Relaxed structures: AgMn2InTe4

Biaxial strain was applied to AgMn2InTe4 in the (001) plane. Positive strain is tensile. The atoms and the rest of the lattice relaxed, so that the only stress is the imposed one.

AgMn2InTe4 (I-42m), spin-polarized, relaxed in HSE06 (our DFT code):
{"group": "I-42m", "cell": {"a": 6.467, "c": 12.724}, "sites": [["Ag", "2a", 0, 0, 0], ["In", "2b", 0, 0, 0.5], ["Mn", "4d", 0, 0.5, 0.25], ["Te", "8i", 0.2493, 0.2493, 0.3717]]}

AgMn2InTe4 (I-42m), spin-polarized, relaxed in PBEsol (our DFT code):
{"group": "I-42m", "cell": {"a": 6.292, "c": 12.429}, "sites": [["Ag", "2a", 0, 0, 0], ["In", "2b", 0, 0, 0.5], ["Mn", "4d", 0, 0.5, 0.25], ["Te", "8i", 0.2458, 0.2458, 0.8668]]}

AgMn2InTe4 (I-42m), spin-polarized, relaxed in r2SCAN (our DFT code):
{"group": "I-42m", "cell": {"a": 6.423, "c": 12.654}, "sites": [["Ag", "2a", 0, 0, 0], ["In", "2b", 0, 0, 0.5], ["Mn", "4d", 0, 0.5, 0.25], ["Te", "8i", 0.2491, 0.2491, 0.8699]]}

AgMn2InTe4 (I-42m), spin-polarized, relaxed in MS0 (VASP):
{"group": "I-42m", "cell": {"a": 6.385, "c": 12.592}, "sites": [["Ag", "2a", 0, 0, 0], ["In", "2b", 0, 0, 0.5], ["Mn", "4d", 0, 0.5, 0.25], ["Te", "8i", 0.2462, 0.2462, 0.8706]]}

AgMn2InTe4 (I-42m), -1.5% biaxial strain in the (001) plane, spin-polarized, relaxed in HSE06 (our DFT code):
{"group": "I-42m", "cell": {"a": 6.371, "c": 12.975}, "sites": [["Ag", "2a", 0, 0, 0], ["In", "2b", 0, 0, 0.5], ["Mn", "4d", 0, 0.5, 0.25], ["Te", "8i", 0.2499, 0.2499, 0.3719]]}

AgMn2InTe4 (I-42m), -1.5% biaxial strain in the (001) plane, spin-polarized, relaxed in PBEsol (our DFT code):
{"group": "I-42m", "cell": {"a": 6.197, "c": 12.698}, "sites": [["Ag", "2a", 0, 0, 0], ["In", "2b", 0, 0, 0.5], ["Mn", "4d", 0, 0.5, 0.25], ["Te", "8i", 0.2454, 0.2454, 0.8671]]}

AgMn2InTe4 (I-42m), -1.5% biaxial strain in the (001) plane, spin-polarized, relaxed in r2SCAN (our DFT code):
{"group": "I-42m", "cell": {"a": 6.327, "c": 12.917}, "sites": [["Ag", "2a", 0, 0, 0], ["In", "2b", 0, 0, 0.5], ["Mn", "4d", 0, 0.5, 0.25], ["Te", "8i", 0.2485, 0.2485, 0.8702]]}

AgMn2InTe4 (I-42m), -1.5% biaxial strain in the (001) plane, spin-polarized, relaxed in MS0 (VASP):
{"group": "I-42m", "cell": {"a": 6.289, "c": 12.844}, "sites": [["Ag", "2a", 0, 0, 0], ["In", "2b", 0, 0, 0.5], ["Mn", "4d", 0, 0.5, 0.25], ["Te", "8i", 0.2457, 0.2457, 0.8707]]}

AgMn2InTe4 (I-42m), -0.75% biaxial strain in the (001) plane, spin-polarized, relaxed in HSE06 (our DFT code):
{"group": "I-42m", "cell": {"a": 6.42, "c": 12.849}, "sites": [["Ag", "2a", 0, 0, 0], ["In", "2b", 0, 0, 0.5], ["Mn", "4d", 0, 0.5, 0.25], ["Te", "8i", 0.2496, 0.2496, 0.3718]]}

AgMn2InTe4 (I-42m), -0.75% biaxial strain in the (001) plane, spin-polarized, relaxed in PBEsol (our DFT code):
{"group": "I-42m", "cell": {"a": 6.245, "c": 12.564}, "sites": [["Ag", "2a", 0, 0, 0], ["In", "2b", 0, 0, 0.5], ["Mn", "4d", 0, 0.5, 0.25], ["Te", "8i", 0.2456, 0.2456, 0.867]]}

AgMn2InTe4 (I-42m), -0.75% biaxial strain in the (001) plane, spin-polarized, relaxed in r2SCAN (our DFT code):
{"group": "I-42m", "cell": {"a": 6.375, "c": 12.787}, "sites": [["Ag", "2a", 0, 0, 0], ["In", "2b", 0, 0, 0.5], ["Mn", "4d", 0, 0.5, 0.25], ["Te", "8i", 0.2488, 0.2488, 0.8701]]}

AgMn2InTe4 (I-42m), -0.75% biaxial strain in the (001) plane, spin-polarized, relaxed in MS0 (VASP):
{"group": "I-42m", "cell": {"a": 6.337, "c": 12.705}, "sites": [["Ag", "2a", 0, 0, 0], ["In", "2b", 0, 0, 0.5], ["Mn", "4d", 0, 0.5, 0.25], ["Te", "8i", 0.2459, 0.2459, 0.8707]]}

AgMn2InTe4 (I-42m), +0.75% biaxial strain in the (001) plane, spin-polarized, relaxed in HSE06 (our DFT code):
{"group": "I-42m", "cell": {"a": 6.517, "c": 12.592}, "sites": [["Ag", "2a", 0, 0, 0], ["In", "2b", 0, 0, 0.5], ["Mn", "4d", 0, 0.5, 0.25], ["Te", "8i", 0.249, 0.249, 0.3715]]}

AgMn2InTe4 (I-42m), +0.75% biaxial strain in the (001) plane, spin-polarized, relaxed in PBEsol (our DFT code):
{"group": "I-42m", "cell": {"a": 6.339, "c": 12.293}, "sites": [["Ag", "2a", 0, 0, 0], ["In", "2b", 0, 0, 0.5], ["Mn", "4d", 0, 0.5, 0.25], ["Te", "8i", 0.246, 0.246, 0.8666]]}

AgMn2InTe4 (I-42m), +0.75% biaxial strain in the (001) plane, spin-polarized, relaxed in r2SCAN (our DFT code):
{"group": "I-42m", "cell": {"a": 6.471, "c": 12.523}, "sites": [["Ag", "2a", 0, 0, 0], ["In", "2b", 0, 0, 0.5], ["Mn", "4d", 0, 0.5, 0.25], ["Te", "8i", 0.2493, 0.2493, 0.8698]]}

AgMn2InTe4 (I-42m), +0.75% biaxial strain in the (001) plane, spin-polarized, relaxed in MS0 (VASP):
{"group": "I-42m", "cell": {"a": 6.433, "c": 12.48}, "sites": [["Ag", "2a", 0, 0, 0], ["In", "2b", 0, 0, 0.5], ["Mn", "4d", 0, 0.5, 0.25], ["Te", "8i", 0.2465, 0.2465, 0.8705]]}

AgMn2InTe4 (I-42m), +1.5% biaxial strain in the (001) plane, spin-polarized, relaxed in HSE06 (our DFT code):
{"group": "I-42m", "cell": {"a": 6.565, "c": 12.46}, "sites": [["Ag", "2a", 0, 0, 0], ["In", "2b", 0, 0, 0.5], ["Mn", "4d", 0, 0.5, 0.25], ["Te", "8i", 0.2487, 0.2487, 0.3714]]}

AgMn2InTe4 (I-42m), +1.5% biaxial strain in the (001) plane, spin-polarized, relaxed in PBEsol (our DFT code):
{"group": "I-42m", "cell": {"a": 6.386, "c": 12.157}, "sites": [["Ag", "2a", 0, 0, 0], ["In", "2b", 0, 0, 0.5], ["Mn", "4d", 0, 0.5, 0.25], ["Te", "8i", 0.2462, 0.2462, 0.8664]]}

AgMn2InTe4 (I-42m), +1.5% biaxial strain in the (001) plane, spin-polarized, relaxed in r2SCAN (our DFT code):
{"group": "I-42m", "cell": {"a": 6.519, "c": 12.389}, "sites": [["Ag", "2a", 0, 0, 0], ["In", "2b", 0, 0, 0.5], ["Mn", "4d", 0, 0.5, 0.25], ["Te", "8i", 0.2496, 0.2496, 0.8696]]}

AgMn2InTe4 (I-42m), +1.5% biaxial strain in the (001) plane, spin-polarized, relaxed in MS0 (VASP):
{"group": "I-42m", "cell": {"a": 6.48, "c": 12.367}, "sites": [["Ag", "2a", 0, 0, 0], ["In", "2b", 0, 0, 0.5], ["Mn", "4d", 0, 0.5, 0.25], ["Te", "8i", 0.2467, 0.2467, 0.8704]]}

AgMn2InTe4 (I-42m), +1.5% biaxial strain in the (001) plane, other dimensions held, spin-polarized, relaxed in HSE06 (our DFT code):
{"group": "I-42m", "cell": {"a": 6.565, "c": 12.72}, "sites": [["Ag", "2a", 0, 0, 0], ["In", "2b", 0, 0, 0.5], ["Mn", "4d", 0, 0.5, 0.25], ["Te", "8i", 0.2483, 0.2483, 0.3717]]}

AgMn2InTe4 (I-42m), +1.5% biaxial strain in the (001) plane, other dimensions held, spin-polarized, relaxed in PBEsol (our DFT code):
{"group": "I-42m", "cell": {"a": 6.386, "c": 12.429}, "sites": [["Ag", "2a", 0, 0, 0], ["In", "2b", 0, 0, 0.5], ["Mn", "4d", 0, 0.5, 0.25], ["Te", "8i", 0.2463, 0.2463, 0.867]]}

AgMn2InTe4 (I-42m), +1.5% biaxial strain in the (001) plane, other dimensions held, spin-polarized, relaxed in r2SCAN (our DFT code):
{"group": "I-42m", "cell": {"a": 6.519, "c": 12.655}, "sites": [["Ag", "2a", 0, 0, 0], ["In", "2b", 0, 0, 0.5], ["Mn", "4d", 0, 0.5, 0.25], ["Te", "8i", 0.2499, 0.2499, 0.87]]}

AgMn2InTe4 (I-42m), +1.5% biaxial strain in the (001) plane, other dimensions held, spin-polarized, relaxed in MS0 (VASP):
{"group": "I-42m", "cell": {"a": 6.48, "c": 12.592}, "sites": [["Ag", "2a", 0, 0, 0], ["In", "2b", 0, 0, 0.5], ["Mn", "4d", 0, 0.5, 0.25], ["Te", "8i", 0.2469, 0.2469, 0.8707]]}
